Relaxed structures: RuZn2Si

The outermost plane of Ru on both faces of a (10-10) film of RuZn2Si was replaced by Fe, Co or Rh. The film has 24 atoms in its cell. They relaxed, at the in-plane lattice that an earlier step gave it.

A (10-10) film of RuZn2Si, about 10 Å thick (on the ordered crystal's own axes), relaxed in PBEsol:
24
Lattice="3.976 0 0 0 8.4108 0 0 0 22.1823" pbc="T T F"
Ru 0 2.103 6.576
Zn 0 4.575 6.669
Zn 0 8.041 6.669
Si 1.988 6.308 7.457
Si 1.988 2.103 7.684
Ru 0 6.308 8.626
Zn 0 0.689 8.938
Zn 0 3.516 8.938
Zn 1.988 4.781 9.901
Zn 1.988 7.836 9.901
Ru 1.988 2.103 10.047
Si 0 6.308 10.948
Si 0 2.103 11.235
Ru 1.988 6.308 12.136
Zn 1.988 0.575 12.282
Zn 1.988 3.63 12.282
Zn 0 4.895 13.245
Zn 0 7.721 13.245
Ru 0 2.103 13.556
Si 1.988 6.308 14.498
Si 1.988 2.103 14.725
Zn 0 0.37 15.513
Zn 0 3.836 15.513
Ru 0 6.308 15.606

A (10-10) film of RuZn2Si, about 10 Å thick (on the ordered crystal's own axes), relaxed in r2SCAN:
24
Lattice="3.976 0 0 0 8.4108 0 0 0 22.1823" pbc="T T F"
Ru 0 2.103 6.547
Zn 0 4.581 6.636
Zn 0 8.035 6.636
Si 1.988 6.308 7.448
Si 1.988 2.103 7.668
Ru 0 6.308 8.617
Zn 0 0.689 8.914
Zn 0 3.516 8.914
Zn 1.988 4.779 9.9
Zn 1.988 7.837 9.9
Ru 1.988 2.103 10.04
Si 0 6.308 10.947
Si 0 2.103 11.235
Ru 1.988 6.308 12.142
Zn 1.988 0.574 12.282
Zn 1.988 3.632 12.282
Zn 0 4.895 13.268
Zn 0 7.722 13.268
Ru 0 2.103 13.566
Si 1.988 6.308 14.515
Si 1.988 2.103 14.734
Zn 0 0.376 15.546
Zn 0 3.83 15.546
Ru 0 6.308 15.635

A (10-10) film of RuZn2Si, about 10 Å thick (on the ordered crystal's own axes), with Fe for the outermost Ru, spin-polarized, relaxed in PBEsol:
24
Lattice="3.976 0 0 0 8.4108 0 0 0 22.0297" pbc="T T F"
Zn 0 4.485 6.648
Zn 0 8.131 6.648
Fe 0 2.103 6.656
Si 1.988 6.308 7.397
Si 1.988 2.103 7.561
Ru 0 6.308 8.532
Zn 0 0.652 8.925
Zn 0 3.553 8.925
Zn 1.988 4.807 9.841
Zn 1.988 7.809 9.841
Ru 1.988 2.103 9.929
Si 0 6.308 10.86
Si 0 2.103 11.169
Ru 1.988 6.308 12.101
Zn 1.988 0.601 12.189
Zn 1.988 3.604 12.189
Zn 0 4.858 13.105
Zn 0 7.759 13.105
Ru 0 2.103 13.498
Si 1.988 6.308 14.469
Si 1.988 2.103 14.632
Zn 0 0.279 15.381
Zn 0 3.926 15.381
Fe 0 6.308 15.374

A (10-10) film of RuZn2Si, about 10 Å thick (on the ordered crystal's own axes), with Fe for the outermost Ru, spin-polarized, relaxed in r2SCAN (doubtful):
24
Lattice="3.976 0 0 0 8.4108 0 0 0 22.0297" pbc="T T F"
Fe 0 2.103 6.476
Zn 0 4.529 6.621
Zn 0 8.087 6.621
Si 1.988 6.308 7.378
Si 1.988 2.103 7.556
Ru 0 6.308 8.517
Zn 0 0.638 8.917
Zn 0 3.568 8.917
Zn 1.988 4.827 9.849
Zn 1.988 7.789 9.849
Ru 1.988 2.103 9.899
Si 0 6.308 10.864
Si 0 2.103 11.166
Ru 1.988 6.308 12.13
Zn 1.988 0.621 12.181
Zn 1.988 3.584 12.181
Zn 0 4.843 13.113
Zn 0 7.773 13.113
Ru 0 2.103 13.512
Si 1.988 6.308 14.474
Si 1.988 2.103 14.652
Zn 0 0.324 15.409
Zn 0 3.881 15.409
Fe 0 6.308 15.554

A (10-10) film of RuZn2Si, about 10 Å thick (on the ordered crystal's own axes), with Co for the outermost Ru, relaxed in PBEsol:
24
Lattice="3.976 0 0 0 8.4108 0 0 0 22.0297" pbc="T T F"
Co 0 2.103 6.704
Zn 0 4.453 6.668
Zn 0 8.163 6.668
Si 1.988 6.308 7.373
Si 1.988 2.103 7.588
Ru 0 6.308 8.512
Zn 0 0.684 8.935
Zn 0 3.521 8.935
Zn 1.988 4.797 9.826
Zn 1.988 7.819 9.826
Ru 1.988 2.103 9.968
Si 0 6.308 10.838
Si 0 2.103 11.192
Ru 1.988 6.308 12.062
Zn 1.988 0.591 12.203
Zn 1.988 3.614 12.203
Zn 0 4.89 13.095
Zn 0 7.727 13.095
Ru 0 2.103 13.518
Si 1.988 6.308 14.442
Si 1.988 2.103 14.657
Co 0 6.308 15.326
Zn 0 0.248 15.361
Zn 0 3.958 15.361

A (10-10) film of RuZn2Si, about 10 Å thick (on the ordered crystal's own axes), with Co for the outermost Ru, relaxed in r2SCAN:
24
Lattice="3.976 0 0 0 8.4108 0 0 0 22.0297" pbc="T T F"
Zn 0 4.456 6.636
Zn 0 8.161 6.636
Co 0 2.103 6.676
Si 1.988 6.308 7.361
Si 1.988 2.103 7.572
Ru 0 6.308 8.5
Zn 0 0.687 8.91
Zn 0 3.519 8.91
Zn 1.988 4.795 9.827
Zn 1.988 7.821 9.827
Ru 1.988 2.103 9.962
Si 0 6.308 10.838
Si 0 2.103 11.192
Ru 1.988 6.308 12.068
Zn 1.988 0.59 12.203
Zn 1.988 3.616 12.203
Zn 0 4.892 13.12
Zn 0 7.724 13.12
Ru 0 2.103 13.53
Si 1.988 6.308 14.458
Si 1.988 2.103 14.669
Zn 0 0.25 15.393
Zn 0 3.955 15.393
Co 0 6.308 15.354

A (10-10) film of RuZn2Si, about 10 Å thick (on the ordered crystal's own axes), with Rh for the outermost Ru, relaxed in PBEsol:
24
Lattice="3.976 0 0 0 8.4108 0 0 0 22.0297" pbc="T T F"
Rh 0 2.103 6.533
Zn 0 4.558 6.627
Zn 0 8.059 6.627
Si 1.988 6.308 7.402
Si 1.988 2.103 7.606
Ru 0 6.308 8.551
Zn 0 0.666 8.912
Zn 0 3.539 8.912
Zn 1.988 4.795 9.833
Zn 1.988 7.821 9.833
Ru 1.988 2.103 9.956
Si 0 6.308 10.872
Si 0 2.103 11.157
Ru 1.988 6.308 12.074
Zn 1.988 0.59 12.197
Zn 1.988 3.616 12.197
Zn 0 4.872 13.118
Zn 0 7.745 13.118
Ru 0 2.103 13.479
Si 1.988 6.308 14.424
Si 1.988 2.103 14.628
Zn 0 0.352 15.403
Zn 0 3.853 15.403
Rh 0 6.308 15.497

A (10-10) film of RuZn2Si, about 10 Å thick (on the ordered crystal's own axes), with Rh for the outermost Ru, relaxed in r2SCAN:
24
Lattice="3.976 0 0 0 8.4108 0 0 0 22.0297" pbc="T T F"
Rh 0 2.103 6.504
Zn 0 4.561 6.596
Zn 0 8.055 6.596
Si 1.988 6.308 7.39
Si 1.988 2.103 7.587
Ru 0 6.308 8.537
Zn 0 0.667 8.891
Zn 0 3.538 8.891
Zn 1.988 4.796 9.833
Zn 1.988 7.821 9.833
Ru 1.988 2.103 9.948
Si 0 6.308 10.871
Si 0 2.103 11.158
Ru 1.988 6.308 12.082
Zn 1.988 0.59 12.197
Zn 1.988 3.615 12.197
Zn 0 4.873 13.139
Zn 0 7.743 13.139
Ru 0 2.103 13.493
Si 1.988 6.308 14.442
Si 1.988 2.103 14.639
Zn 0 0.356 15.434
Zn 0 3.85 15.434
Rh 0 6.308 15.526
